Relaxed structures: Ni3In2Te2

Biaxial strain was applied to Ni3In2Te2 in the (100) plane. Positive strain is tensile. Indices refer to the conventional cell of the ordered crystal (C2/m). The atoms and the rest of the lattice relaxed, so that the only stress is the imposed one.

Ni3In2Te2 (C2/m), relaxed in PBEsol (VASP):
{"group": "C2/m", "cell": {"a": 12.177, "b": 3.918, "c": 6.353, "beta": 119.39}, "sites": [["In", "4i", 0.131, 0.5, 0.3005], ["Ni", "2a", 0, 0, 0], ["Ni", "4i", 0.2476, 0.5, 0.7785], ["Te", "4i", 0.1172, 0, 0.7718]]}

Ni3In2Te2 (C2/m), relaxed in vdW-DF-C09 (SIESTA):
{"group": "C2/m", "cell": {"a": 12.262, "b": 3.944, "c": 6.389, "beta": 119.2}, "sites": [["In", "4i", 0.1299, 0.5, 0.3009], ["Ni", "2a", 0, 0, 0], ["Ni", "4i", 0.2497, 0.5, 0.7785], ["Te", "4i", 0.1167, 0, 0.7683]]}

Ni3In2Te2 (C2/m), +0.5% biaxial strain in the (100) plane, relaxed in r2SCAN (VASP):
{"group": "C2/m", "cell": {"a": 12.253, "b": 3.972, "c": 6.442, "beta": 119.49}, "sites": [["In", "4i", 0.1327, 0.5, 0.3002], ["Ni", "2a", 0, 0, 0], ["Ni", "4i", 0.2465, 0.5, 0.7775], ["Te", "4i", 0.1181, 0, 0.7764]]}

Ni3In2Te2 (C2/m), +0.5% biaxial strain in the (100) plane, relaxed in PBEsol (VASP):
{"group": "C2/m", "cell": {"a": 12.142, "b": 3.938, "c": 6.384, "beta": 119.66}, "sites": [["In", "4i", 0.1313, 0.5, 0.3004], ["Ni", "2a", 0, 0, 0], ["Ni", "4i", 0.2474, 0.5, 0.7779], ["Te", "4i", 0.1174, 0, 0.7726]]}

Ni3In2Te2 (C2/m), +0.5% biaxial strain in the (100) plane, relaxed in vdW-DF-C09 (SIESTA):
{"group": "C2/m", "cell": {"a": 12.23, "b": 3.965, "c": 6.421, "beta": 119.52}, "sites": [["In", "4i", 0.1301, 0.5, 0.3005], ["Ni", "2a", 0, 0, 0], ["Ni", "4i", 0.2493, 0.5, 0.7775], ["Te", "4i", 0.1169, 0, 0.7691]]}

Ni3In2Te2 (C2/m), +1% biaxial strain in the (100) plane, relaxed in r2SCAN (VASP):
{"group": "C2/m", "cell": {"a": 12.22, "b": 3.992, "c": 6.474, "beta": 119.75}, "sites": [["In", "4i", 0.1331, 0.5, 0.3003], ["Ni", "2a", 0, 0, 0], ["Ni", "4i", 0.2463, 0.5, 0.7772], ["Te", "4i", 0.1182, 0, 0.7772]]}

Ni3In2Te2 (C2/m), +1% biaxial strain in the (100) plane, relaxed in PBEsol (VASP):
{"group": "C2/m", "cell": {"a": 12.108, "b": 3.958, "c": 6.416, "beta": 119.94}, "sites": [["In", "4i", 0.1316, 0.5, 0.3003], ["Ni", "2a", 0, 0, 0], ["Ni", "4i", 0.2471, 0.5, 0.7773], ["Te", "4i", 0.1175, 0, 0.7734]]}

Ni3In2Te2 (C2/m), +1% biaxial strain in the (100) plane, relaxed in vdW-DF-C09 (SIESTA):
{"group": "C2/m", "cell": {"a": 12.2, "b": 3.985, "c": 6.453, "beta": 119.84}, "sites": [["In", "4i", 0.1303, 0.5, 0.3003], ["Ni", "2a", 0, 0, 0], ["Ni", "4i", 0.2488, 0.5, 0.7766], ["Te", "4i", 0.1171, 0, 0.77]]}

Ni3In2Te2 (C2/m), +1.5% biaxial strain in the (100) plane, relaxed in r2SCAN (VASP):
{"group": "C2/m", "cell": {"a": 12.188, "b": 4.011, "c": 6.506, "beta": 120.0}, "sites": [["In", "4i", 0.1335, 0.5, 0.3004], ["Ni", "2a", 0, 0, 0], ["Ni", "4i", 0.2461, 0.5, 0.7769], ["Te", "4i", 0.1183, 0, 0.7779]]}

Ni3In2Te2 (C2/m), +1.5% biaxial strain in the (100) plane, relaxed in PBEsol (VASP):
{"group": "C2/m", "cell": {"a": 12.076, "b": 3.977, "c": 6.448, "beta": 120.21}, "sites": [["In", "4i", 0.1319, 0.5, 0.3002], ["Ni", "2a", 0, 0, 0], ["Ni", "4i", 0.2468, 0.5, 0.7768], ["Te", "4i", 0.1177, 0, 0.7742]]}

Ni3In2Te2 (C2/m), +1.5% biaxial strain in the (100) plane, relaxed in vdW-DF-C09 (SIESTA):
{"group": "C2/m", "cell": {"a": 12.156, "b": 4.004, "c": 6.485, "beta": 120.16}, "sites": [["In", "4i", 0.1304, 0.5, 0.3002], ["Ni", "2a", 0, 0, 0], ["Ni", "4i", 0.2486, 0.5, 0.7759], ["Te", "4i", 0.1174, 0, 0.7709]]}

Ni3In2Te2 (C2/m), +1.5% biaxial strain in the (100) plane, other dimensions held, relaxed in r2SCAN (VASP):
{"group": "C2/m", "cell": {"a": 12.333, "b": 4.011, "c": 6.506, "beta": 119.6}, "sites": [["In", "4i", 0.1336, 0.5, 0.2998], ["Ni", "2a", 0, 0, 0], ["Ni", "4i", 0.2465, 0.5, 0.778], ["Te", "4i", 0.1188, 0, 0.7789]]}

Ni3In2Te2 (C2/m), +1.5% biaxial strain in the (100) plane, other dimensions held, relaxed in PBEsol (VASP):
{"group": "C2/m", "cell": {"a": 12.221, "b": 3.977, "c": 6.448, "beta": 119.75}, "sites": [["In", "4i", 0.1321, 0.5, 0.2998], ["Ni", "2a", 0, 0, 0], ["Ni", "4i", 0.2471, 0.5, 0.7781], ["Te", "4i", 0.1182, 0, 0.7751]]}

Ni3In2Te2 (C2/m), +1.5% biaxial strain in the (100) plane, other dimensions held, relaxed in vdW-DF-C09 (SIESTA):
{"group": "C2/m", "cell": {"a": 12.303, "b": 4.004, "c": 6.485, "beta": 119.59}, "sites": [["In", "4i", 0.1307, 0.5, 0.3002], ["Ni", "2a", 0, 0, 0], ["Ni", "4i", 0.2493, 0.5, 0.7778], ["Te", "4i", 0.1178, 0, 0.7714]]}
